Computed properties of Ta2Ti2S6TeSe (Cm)

Ta2Ti2S6TeSe was modelled from NbPtS3Se (Pm; itself made from PtS2 by substitution) by replacing 50% of the Se by Te in an ordered pattern, then replacing Nb by Ta, then replacing Pt by Ti.

We optimised the atoms and lattice with plane-wave r2SCAN in our DFT code, keeping the symmetry. For comparison we relaxed it with the hybrid HSE06 (our DFT code) and PBEsol (our DFT code).

Computing times, on virtual CPUs of a shared AMD EPYC server
Method | k-points | One run
r2SCAN (our DFT code) | 6×6×6 | 3.3 min on 1 CPU
r2SCAN (VASP) | 6×6×6 | not given
PBEsol (our DFT code) | 6×6×6 | 2 min on 1 CPU
HSE06 (our DFT code) | 6×6×6 | 2.1 min on 8 CPUs
One run is the wall time to compute the 12-atom cell from scratch, at fixed geometry with those k-points, plus any analysis of its bands, orbitals and charges, which differs between methods.

The formation energy's elemental references include the S8 molecule. HSE06 tends to make a metal's bands too wide and its moments too large, so a GGA is often nearer to measurement. The density of states is a broadened average over interpolated bands, and can be 20% or more from the value at the Fermi level itself.

data_Ta2Ti2S6TeSe
_symmetry_space_group_name_H-M 'Cm'
_symmetry_Int_Tables_number 8
_cell_length_a 11.984
_cell_length_b 6.905
_cell_length_c 8.719
_cell_angle_alpha 90
_cell_angle_beta 132.82
_cell_angle_gamma 90
loop_
_atom_site_label
_atom_site_fract_x
_atom_site_fract_y
_atom_site_fract_z
S1 0.4756 0.249 0.785
S2 0.2838 0 0.239
S3 0.7836 0 0.2364
S4 0.0281 0.2488 0.226
Te1 0.6924 0 0.7113
Se1 0.2133 0 0.7527
Ta1 0.2525 0.2469 0.0104
Ti1 0.0082 0 0.0084
Ti2 0.5062 0 0.0092

At 0 K, the machine-learned potential PET-OMAD-S finds no imaginary vibration at the zone centre.

Formation energy (eV/atom): r2SCAN gives −1.244, HSE06 gives −1.191, PBEsol gives −1.128
Volume per atom (Å³): r2SCAN gives 22.05, HSE06 gives 23.13, PBEsol gives 20.10
Density of states within 0.4 eV of E_F (states/eV per atom): r2SCAN gives 0.47, HSE06 gives 0.35, PBEsol gives 0.46

It has no band gap in r2SCAN, and the states at the Fermi level are mainly Ti d and Ta d. It has none in HSE06 either.